Relaxed structures: Ti2NbSi2

In Ti2NbSi2, a fraction x of the Nb atoms was replaced by V. Every composition used one cell of 10 atoms with 2 of these sites, and the atoms and the lattice relaxed.

Ti2NbSi2 (P4/mbm), relaxed in AM05 (VASP):
{"group": "P4/mbm", "cell": {"a": 6.679, "c": 3.364}, "sites": [["Nb", "2b", 0, 0, 0.5], ["Si", "4h", 0.126, 0.374, 0.5], ["Ti", "4g", 0.1729, 0.6729, 0]]}

Ti2NbSi2 (P4/mbm), relaxed in rMS-RPBEl (VASP):
{"group": "P4/mbm", "cell": {"a": 6.71, "c": 3.434}, "sites": [["Nb", "2b", 0, 0, 0.5], ["Si", "4h", 0.1259, 0.3741, 0.5], ["Ti", "4g", 0.1732, 0.6732, 0]]}

Ti2NbSi2 (P4/mbm), relaxed in SCAN (VASP):
{"group": "P4/mbm", "cell": {"a": 6.69, "c": 3.419}, "sites": [["Nb", "2b", 0, 0, 0.5], ["Si", "4h", 0.1258, 0.3742, 0.5], ["Ti", "4g", 0.173, 0.673, 0]]}

Ti4NbVSi4 (P4/m), relaxed in AM05 (VASP):
{"group": "P4/m", "cell": {"a": 6.564, "c": 3.385}, "sites": [["Nb", "1d", 0.5, 0.5, 0.5], ["Si", "4k", 0.1234, 0.3677, 0.5], ["Ti", "4j", 0.1716, 0.6737, 0], ["V", "1b", 0, 0, 0.5]]}

Ti4NbVSi4 (P4/m), relaxed in rMS-RPBEl (VASP):
{"group": "P4/m", "cell": {"a": 6.591, "c": 3.469}, "sites": [["Nb", "1d", 0.5, 0.5, 0.5], ["Si", "4k", 0.1236, 0.3686, 0.5], ["Ti", "4j", 0.1713, 0.6746, 0], ["V", "1b", 0, 0, 0.5]]}

Ti4NbVSi4 (P4/m), relaxed in SCAN (VASP):
{"group": "P4/m", "cell": {"a": 6.568, "c": 3.452}, "sites": [["Nb", "1d", 0.5, 0.5, 0.5], ["Si", "4k", 0.1226, 0.3686, 0.5], ["Ti", "4j", 0.1728, 0.6754, 0], ["V", "1b", 0, 0, 0.5]]}

Ti4NbVSi4 (P4/m), relaxed in HSE06 (our DFT code):
{"group": "P4/m", "cell": {"a": 6.539, "c": 3.446}, "sites": [["Nb", "1d", 0.5, 0.5, 0.5], ["Si", "4k", 0.1236, 0.3681, 0.5], ["Ti", "4j", 0.1704, 0.675, 0], ["V", "1b", 0, 0, 0.5]]}

Ti4NbVSi4 (P4/m), relaxed in WC (SIESTA):
{"group": "P4/m", "cell": {"a": 6.578, "c": 3.411}, "sites": [["Nb", "1d", 0.5, 0.5, 0.5], ["Si", "4k", 0.1237, 0.3678, 0.5], ["Ti", "4j", 0.1718, 0.6743, 0], ["V", "1b", 0, 0, 0.5]]}

Ti2VSi2 (P4/mbm), relaxed in AM05 (VASP):
{"group": "P4/mbm", "cell": {"a": 6.432, "c": 3.416}, "sites": [["Si", "4h", 0.13, 0.37, 0.5], ["Ti", "4g", 0.1719, 0.6719, 0], ["V", "2b", 0, 0, 0.5]]}
